Relaxed structures: TaNb2N3

In TaNb2N3, one Ta atom in 4 was replaced by V, Mo or W. All runs used one cell of 24 atoms, in which the atoms and the lattice relaxed.

V substituting for Ta in TaNb2N3 (P-6m2), 1 in 4, relaxed in PBEsol (VASP):
{"group": "P-6m2", "cell": {"a": 5.833, "c": 8.532}, "sites": [["N", "1c", "1/3", "2/3", 0], ["N", "2h", "1/3", "2/3", 0.335], ["N", "3j", 0.3317, 0.1658, 0], ["N", "6n", 0.3308, 0.1654, 0.3371], ["Nb", "2g", 0, 0, 0.1699], ["Nb", "6n", 0.5, 0.0001, 0.1671], ["Ta", "3k", 0.501, 0.002, 0.5], ["V", "1b", 0, 0, 0.5]]}

Mo substituting for Ta in TaNb2N3 (P-6m2), 1 in 4, relaxed in PBEsol (VASP):
{"group": "P-6m2", "cell": {"a": 5.852, "c": 8.561}, "sites": [["Mo", "1b", 0, 0, 0.5], ["N", "1c", "1/3", "2/3", 0], ["N", "2h", "1/3", "2/3", 0.3351], ["N", "3j", 0.332, 0.166, 0], ["N", "6n", 0.3338, 0.1669, 0.3362], ["Nb", "2g", 0, 0, 0.1675], ["Nb", "6n", 0.0006, 0.5003, 0.1665], ["Ta", "3k", 0.501, 0.0021, 0.5]]}

W substituting for Ta in TaNb2N3 (P-6m2), 1 in 4, relaxed in PBEsol (VASP):
{"group": "P-6m2", "cell": {"a": 5.851, "c": 8.57}, "sites": [["N", "1c", "1/3", "2/3", 0], ["N", "2h", "1/3", "2/3", 0.3348], ["N", "3j", 0.3324, 0.1662, 0], ["N", "6n", 0.3318, 0.1659, 0.3367], ["Nb", "2g", 0, 0, 0.1668], ["Nb", "6n", 0.0007, 0.5003, 0.1665], ["Ta", "3k", 0.5004, 0.0009, 0.5], ["W", "1b", 0, 0, 0.5]]}
